Trigonal SrCa2Zn2Si2 from first principles

The starting structure is a calculated one from the Alexandria database (agm004547060).

How was it computed?
r2SCAN: meta-GGA DFT (our DFT code), gave the structure
HSE06: hybrid DFT (our DFT code), at the r2SCAN geometry
PBEsol: plane-wave DFT (our DFT code), relaxed for itself
MACE-MPA-0: machine-learned potential, relaxed for itself

Computing times, on virtual CPUs of a shared AMD EPYC server
Method | k-points | One run
r2SCAN (our DFT code) | 10×10×10 | 2.1 min on 1 CPU
r2SCAN (VASP) | 10×10×10 | not given
PBEsol (our DFT code) | 10×10×10 | 84 s on 1 CPU
r2SCAN+SOC (our DFT code) | 10×10×10 | 2.3 min on 2 CPUs
HSE06 (our DFT code) | 10×10×10 | 50 s on 16 CPUs
HSE12s (our DFT code) | 10×10×10 | 72 s on 16 CPUs
MACE-MPA-0 | n/a | under 1 s on 1 CPU
One run is the wall time to compute the 7-atom cell from scratch, at fixed geometry with those k-points, plus any analysis of its bands, orbitals and charges, which differs between methods.

HSE06 tends to make a metal's bands too wide and its moments too large, so a GGA is often nearer to measurement. The density of states is a broadened average over interpolated bands, and can be 20% or more from the value at the Fermi level itself.

Where are the atoms?
data_SrCa2Zn2Si2
_symmetry_space_group_name_H-M 'R-3m'
_symmetry_Int_Tables_number 166
_cell_length_a 4.202
_cell_length_b 4.202
_cell_length_c 36.138
_cell_angle_alpha 90
_cell_angle_beta 90
_cell_angle_gamma 120
loop_
_atom_site_label
_atom_site_fract_x
_atom_site_fract_y
_atom_site_fract_z
Si1 0 0 0.27
Ca1 0 0 0.1187
Zn1 0 0 0.3979
Sr1 0 0 0

What does the calculation predict?
Property | r2SCAN | HSE06 | PBEsol | MACE-MPA-0
Formation energy (eV/atom) | −0.447 | n/a | −0.397 | −0.388
Volume per atom (Å³) | 26.32 | n/a | 25.53 | 26.66
Bulk modulus (GPa) | n/a | n/a | 40 | 37
Density of states at E_F (states/eV per atom) | 0.34 | 0.23 | 0.42 | n/a
Shear modulus (GPa) | n/a | n/a | 27 | 24
Debye temperature from elasticity (K) | n/a | n/a | 318 | 306
Highest phonon at Γ (cm⁻¹) | n/a | n/a | 325 | 271

It has no band gap in r2SCAN. It has none in HSE06 or HSE12s either.

What is known of its stability?
At 0 K, PBEsol finds no imaginary vibration at the zone centre.